Relaxed structures: GeBiSbTe4

Hydrostatic pressure was applied to GeBiSbTe4. The atoms and the lattice relaxed at each pressure.

GeBiSbTe4 (R-3m), relaxed in r2SCAN+rVV10 (our DFT code):
{"group": "R-3m", "cell": {"a": 4.292, "c": 83.676}, "sites": [["Bi", "6c", 0, 0, 0.2117], ["Ge", "3a", 0, 0, 0], ["Ge", "3b", 0, 0, 0.5], ["Sb", "6c", 0, 0, 0.2896], ["Te", "6c", 0, 0, 0.0639], ["Te", "6c", 0, 0, 0.1468], ["Te", "6c", 0, 0, 0.3532], ["Te", "6c", 0, 0, 0.4339]]}

GeBiSbTe4 (R-3m), relaxed in LDA (CP2K):
{"group": "R-3m", "cell": {"a": 4.268, "c": 80.908}, "sites": [["Bi", "6c", 0, 0, 0.2125], ["Ge", "3a", 0, 0, 0], ["Ge", "3b", 0, 0, 0.5], ["Sb", "6c", 0, 0, 0.2887], ["Te", "6c", 0, 0, 0.0656], ["Te", "6c", 0, 0, 0.1465], ["Te", "6c", 0, 0, 0.3536], ["Te", "6c", 0, 0, 0.4323]]}

GeBiSbTe4 (R-3m), at 2 GPa, relaxed in r2SCAN+rVV10 (our DFT code):
{"group": "R-3m", "cell": {"a": 4.243, "c": 81.425}, "sites": [["Bi", "6c", 0, 0, 0.2125], ["Ge", "3a", 0, 0, 0], ["Ge", "3b", 0, 0, 0.5], ["Sb", "6c", 0, 0, 0.2889], ["Te", "6c", 0, 0, 0.0652], ["Te", "6c", 0, 0, 0.1465], ["Te", "6c", 0, 0, 0.3535], ["Te", "6c", 0, 0, 0.4324]]}

GeBiSbTe4 (R-3m), at 2 GPa, relaxed in rVV10 (our DFT code):
{"group": "R-3m", "cell": {"a": 4.338, "c": 81.654}, "sites": [["Bi", "6c", 0, 0, 0.2131], ["Ge", "3a", 0, 0, 0], ["Ge", "3b", 0, 0, 0.5], ["Sb", "6c", 0, 0, 0.2881], ["Te", "6c", 0, 0, 0.0662], ["Te", "6c", 0, 0, 0.1461], ["Te", "6c", 0, 0, 0.354], ["Te", "6c", 0, 0, 0.4316]]}

GeBiSbTe4 (R-3m), at 2 GPa, relaxed in LDA (CP2K):
{"group": "R-3m", "cell": {"a": 4.22, "c": 79.425}, "sites": [["Bi", "6c", 0, 0, 0.2129], ["Ge", "3a", 0, 0, 0], ["Ge", "3b", 0, 0, 0.5], ["Sb", "6c", 0, 0, 0.2884], ["Te", "6c", 0, 0, 0.0664], ["Te", "6c", 0, 0, 0.1463], ["Te", "6c", 0, 0, 0.3537], ["Te", "6c", 0, 0, 0.4314]]}

GeBiSbTe4 (R-3m), at 4 GPa, relaxed in r2SCAN+rVV10 (our DFT code):
{"group": "R-3m", "cell": {"a": 4.2, "c": 80.092}, "sites": [["Bi", "6c", 0, 0, 0.2128], ["Ge", "3a", 0, 0, 0], ["Ge", "3b", 0, 0, 0.5], ["Sb", "6c", 0, 0, 0.2886], ["Te", "6c", 0, 0, 0.0658], ["Te", "6c", 0, 0, 0.1464], ["Te", "6c", 0, 0, 0.3536], ["Te", "6c", 0, 0, 0.4317]]}

GeBiSbTe4 (R-3m), at 4 GPa, relaxed in rVV10 (our DFT code):
{"group": "R-3m", "cell": {"a": 4.286, "c": 80.54}, "sites": [["Bi", "6c", 0, 0, 0.2132], ["Ge", "3a", 0, 0, 0], ["Ge", "3b", 0, 0, 0.5], ["Sb", "6c", 0, 0, 0.288], ["Te", "6c", 0, 0, 0.0666], ["Te", "6c", 0, 0, 0.1461], ["Te", "6c", 0, 0, 0.354], ["Te", "6c", 0, 0, 0.4311]]}

GeBiSbTe4 (R-3m), at 4 GPa, relaxed in LDA (CP2K):
{"group": "R-3m", "cell": {"a": 4.176, "c": 78.472}, "sites": [["Bi", "6c", 0, 0, 0.2131], ["Ge", "3a", 0, 0, 0], ["Ge", "3b", 0, 0, 0.5], ["Sb", "6c", 0, 0, 0.2882], ["Te", "6c", 0, 0, 0.0668], ["Te", "6c", 0, 0, 0.1463], ["Te", "6c", 0, 0, 0.3538], ["Te", "6c", 0, 0, 0.4309]]}

GeBiSbTe4 (R-3m), at 8 GPa, relaxed in r2SCAN+rVV10 (our DFT code):
{"group": "R-3m", "cell": {"a": 4.122, "c": 78.38}, "sites": [["Bi", "6c", 0, 0, 0.2132], ["Ge", "3a", 0, 0, 0], ["Ge", "3b", 0, 0, 0.5], ["Sb", "6c", 0, 0, 0.2884], ["Te", "6c", 0, 0, 0.0666], ["Te", "6c", 0, 0, 0.1463], ["Te", "6c", 0, 0, 0.3537], ["Te", "6c", 0, 0, 0.4306]]}

GeBiSbTe4 (R-3m), at 8 GPa, relaxed in rVV10 (our DFT code):
{"group": "R-3m", "cell": {"a": 4.198, "c": 79.063}, "sites": [["Bi", "6c", 0, 0, 0.2134], ["Ge", "3a", 0, 0, 0], ["Ge", "3b", 0, 0, 0.5], ["Sb", "6c", 0, 0, 0.288], ["Te", "6c", 0, 0, 0.0671], ["Te", "6c", 0, 0, 0.1461], ["Te", "6c", 0, 0, 0.354], ["Te", "6c", 0, 0, 0.4304]]}

GeBiSbTe4 (R-3m), at 8 GPa, relaxed in LDA (CP2K):
{"group": "R-3m", "cell": {"a": 4.098, "c": 77.28}, "sites": [["Bi", "6c", 0, 0, 0.2132], ["Ge", "3a", 0, 0, 0], ["Ge", "3b", 0, 0, 0.5], ["Sb", "6c", 0, 0, 0.2882], ["Te", "6c", 0, 0, 0.0672], ["Te", "6c", 0, 0, 0.1463], ["Te", "6c", 0, 0, 0.3537], ["Te", "6c", 0, 0, 0.4303]]}
